Relaxed structures: Ni2In3

The outermost plane of In on both faces of a (0001) film of Ni2In3 was replaced by Al, Ga or Ge. The film has 10 atoms in its cell. They relaxed, at the in-plane lattice that an earlier step gave it.

A (0001) film of Ni2In3, about 10 Å thick, relaxed in LDA (VASP):
10
Lattice="4.3033 0 0 -2.1517 3.7268 0 0 0 21.9424" pbc="T T F"
In 2.152 1.242 6.554
Ni 0 2.485 7.59
In 0 0 8.303
Ni 2.152 1.242 9.177
In 0 2.485 10.164
In 2.152 1.242 11.778
Ni 0 2.485 12.765
In 0 0 13.639
Ni 2.152 1.242 14.352
In 0 2.485 15.388

A (0001) film of Ni2In3, about 10 Å thick, with Al for the outermost In, relaxed in LDA (VASP):
10
Lattice="4.3033 0 0 -2.1517 3.7268 0 0 0 21.8343" pbc="T T F"
Al 2.152 1.242 6.755
Ni 0 2.485 7.521
In 0 0 8.159
Ni 2.152 1.242 9.116
In 0 2.485 10.104
In 2.152 1.242 11.73
Ni 0 2.485 12.718
In 0 0 13.675
Ni 2.152 1.242 14.313
Al 0 2.485 15.08

A (0001) film of Ni2In3, about 10 Å thick, with Ga for the outermost In, relaxed in LDA (VASP):
10
Lattice="4.3033 0 0 -2.1517 3.7268 0 0 0 21.8343" pbc="T T F"
Ga 2.152 1.242 6.752
Ni 0 2.485 7.524
In 0 0 8.166
Ni 2.152 1.242 9.13
In 0 2.485 10.099
In 2.152 1.242 11.735
Ni 0 2.485 12.704
In 0 0 13.668
Ni 2.152 1.242 14.31
Ga 0 2.485 15.083

A (0001) film of Ni2In3, about 10 Å thick, with Ge for the outermost In, relaxed in LDA (VASP):
10
Lattice="4.3033 0 0 -2.1517 3.7268 0 0 0 21.8343" pbc="T T F"
Ge 2.152 1.242 6.747
Ni 0 2.485 7.509
In 0 0 8.21
Ni 2.152 1.242 9.13
In 0 2.485 10.099
In 2.152 1.242 11.736
Ni 0 2.485 12.704
In 0 0 13.624
Ni 2.152 1.242 14.325
Ge 0 2.485 15.087
